Tetragonal Sc2IrAg from first principles

The starting structure is a calculated one from the Alexandria database (agm003187164).

How was it computed?
r2SCAN: meta-GGA DFT (our DFT code), gave the structure
PBEsol: plane-wave DFT (our DFT code), relaxed for itself

Computing times, on virtual CPUs of a shared AMD EPYC server
Method | k-points | One run
r2SCAN (our DFT code) | 11×11×5 | 32 s on 1 CPU
r2SCAN (VASP) | 11×11×5 | not given
PBEsol (our DFT code) | 11×11×5 | 23 s on 1 CPU
MS2 (VASP) | 11×11×5 | not given
OFR2 (VASP) | 11×11×5 | not given
HSE06 (our DFT code) | 9×9×4 | 50 s on 2 CPUs
HSEsol+SOC (our DFT code) | 9×9×4 | 1.8 min on 8 CPUs
RPA@r2SCAN (VASP) | n/a | not given
One run is the wall time to compute the 4-atom cell from scratch, at fixed geometry with those k-points, plus any analysis of its bands, orbitals and charges, which differs between methods. The RPA's time for a cell covers about twenty starts of its program, on the primitive cell and several k-meshes, which count as one run.

The plasma energy is the unscreened one, from the bands' slopes on the Fermi surface, which was sampled on a fine grid of its own, and not on the k-mesh. It is not the plasmon's energy, which is shifted by transitions between bands. Among metals that have been measured, Drude fits to optical data mostly come within 10% of such values for simple and noble metals. They are up to about 40% lower for transition metals and their compounds, and lower still for strongly correlated ones. The mean over directions is a root mean square. Spin-orbit coupling can matter with Ir: in tests on metals with 5d elements, it lowered the plasma energy by 5% typically and 17% at most. The product ρλ of resistivity and mean free path follows from the Fermi surface alone, which was sampled on a fine grid of its own, and not on the k-mesh. It assumes one mean free path λ for all electrons, and gives neither ρ nor λ by itself. The smaller it is, the less resistivity a thin film's or wire's surfaces add. As a guide to real films it is rough: among metals that have been measured, fits to resistivity against thickness match it for some, and are larger for most, at times tenfold. The mean over directions is a harmonic one, and can be far from the value in any one direction: here the values in the basal plane and along c differ by a factor of up to 1.6. Spin-orbit coupling can matter with Ir: in tests on W and Pt, it raised ρλ by 10 to 25%.

What does the calculation predict?
Method | Formation energy (eV/atom) | Volume per atom (Å³) | Drude plasma energy (mean over directions), in eV | Resistivity times mean free path, ρλ (mean over directions), in 10⁻¹⁶ Ω m²
r2SCAN | −0.730 | 18.24 | 4.59 | 13.1
PBEsol | −0.671 | 17.77 | 4.60 | 12.0

It has no band gap in r2SCAN. It has none in HSE06 or HSEsol+SOC either.

What is known of its stability?
At 0 K, PBEsol finds no imaginary vibration in a supercell of 128 atoms. The RPA's numerical error is about 5 meV per atom in a crystal with a clear gap and 15 in one without, or at times three times that, so it doesn't resolve smaller differences. In RPA@r2SCAN (VASP), at the r2SCAN geometry, this crystal's formation energy from the elements is −0.677 eV/atom.

Where are the atoms?
The crystal is tetragonal (P4/mmm). Its primitive cell in POSCAR format:
Sc2IrAg
1.0
3.1875 0 0
0 3.1875 0
0 0 7.1804
Sc Ag Ir
2 1 1
Direct
0 0 0.2281
0 0 0.7719
0.5 0.5 0.5
0.5 0.5 0